Computed properties of Zr6CuIn (Pm-3)

Zr6CuIn was modelled from Zr6PtIn (Pm-3) by replacing Pt by Cu.

Method
The geometry is from r2SCAN (our DFT code, 500 eV cutoff) under symmetry constraints. Values from the hybrid HSE06 (our DFT code) and PBEsol (our DFT code) follow a separate relaxation.

Computing times, on virtual CPUs of a shared AMD EPYC server
Method | k-points | One run
r2SCAN (our DFT code) | 7×7×7 | 38 s on 1 CPU
PBEsol (our DFT code) | 7×7×7 | 23 s on 1 CPU
SCAN+rVV10 (VASP) | 7×7×7 | not given
r2SCAN+SOC (our DFT code) | 7×7×7 | 76 s on 1 CPU
HSE06 (our DFT code) | 6×6×6 | 36 s on 6 CPUs
HSE12 (our DFT code) | 6×6×6 | 42 s on 6 CPUs
One run is the wall time to compute the 8-atom cell from scratch, at fixed geometry with those k-points, plus any analysis of its bands, orbitals and charges, which differs between methods.

The resistivity is only the part that phonons cause in a perfect, ordered crystal, by the Boltzmann equation with harmonic phonons and no thermal expansion. In tests, half of 74 compounds measured 1.1 to 2 times r2SCAN's value, or 1.2 to 2.1 times PBEsol's, in part from their defects. A quarter measured more, carbides often several times as much, and a few about a third less than was computed. HSE06 tends to make a metal's bands too wide and its moments too large, so a GGA is often nearer to measurement.

Structure
data_Zr6CuIn
_symmetry_space_group_name_H-M 'Pm-3'
_symmetry_Int_Tables_number 200
_cell_length_a 5.537
_cell_length_b 5.537
_cell_length_c 5.537
_cell_angle_alpha 90
_cell_angle_beta 90
_cell_angle_gamma 90
loop_
_atom_site_label
_atom_site_fract_x
_atom_site_fract_y
_atom_site_fract_z
Zr1 0 0.5 0.2445
In1 0.5 0.5 0.5
Cu1 0 0 0

Properties
Formation energy (eV/atom): r2SCAN gives −0.136, HSE06 gives −0.086, PBEsol gives −0.146
Volume per atom (Å³): r2SCAN gives 21.22, HSE06 gives 21.30, PBEsol gives 20.45
Resistivity from phonons at 300 K (mean over directions), in μΩ cm: r2SCAN gives 57.7, PBEsol gives 48.7
Bulk modulus (GPa): HSE06 gives 98, PBEsol gives 109

It has no band gap in r2SCAN, and the states at the Fermi level are mainly Zr d. It has none in HSE06 or HSE12 either.

Stability
At 0 K, r2SCAN finds no imaginary vibration in a supercell of 64 atoms.